Relaxed structures: In3Se2S

Sheets with different numbers of layers were taken from layered In3Se2S, stacked as in the bulk. Each sheet stands free in vacuum, and its atoms and in-plane lattice relaxed.

In3Se2S (Cm), relaxed in PBE+D3(BJ) (GPAW):
{"group": "Cm", "cell": {"a": 19.984, "b": 3.973, "c": 9.435, "beta": 115.93}, "sites": [["In", "2a", 0.0006, 0, 0.9987], ["In", "2a", 0.0918, 0.5, 0.5193], ["In", "2a", 0.1696, 0.5, 0.3358], ["In", "2a", 0.2589, 0, 0.8592], ["In", "2a", 0.3316, 0, 0.6658], ["In", "2a", 0.4233, 0.5, 0.1823], ["S", "2a", 0.2547, 0, 0.3687], ["S", "2a", 0.2822, 0.5, 0.0438], ["Se", "2a", 0.0933, 0.5, 0.0258], ["Se", "2a", 0.1118, 0, 0.7199], ["Se", "2a", 0.423, 0.5, 0.6874], ["Se", "2a", 0.4439, 0, 0.3817]]}

A sheet of In3Se2S (Cm), 2 layers, relaxed in PBE+D3(BJ) (GPAW):
24
Lattice="10.4801 -0.0032 0 -0.7507 3.8982 0 0 0 26.6691" pbc="T T F"
Se 6.671 1.285 6.497
Se 9.71 3.891 6.461
S 2.955 2.59 6.664
In 2.225 0.429 7.795
In 8.952 1.724 7.793
In 5.171 3.017 7.822
In 2.17 0.418 10.579
In 8.979 1.729 10.585
In 5.196 3.022 10.604
S 9.685 3.886 11.739
Se 6.729 1.296 11.904
Se 2.92 2.584 11.901
Se 2.122 0.409 14.78
Se 5.176 3.018 14.759
S 8.911 1.716 14.91
In 4.401 0.848 16.065
In 0.628 2.142 16.104
In 7.441 3.454 16.051
In 4.433 0.854 18.849
In 7.388 3.444 18.839
In 0.655 2.148 18.891
S 5.161 3.015 19.979
Se 2.193 0.422 20.194
Se 8.861 1.706 20.191
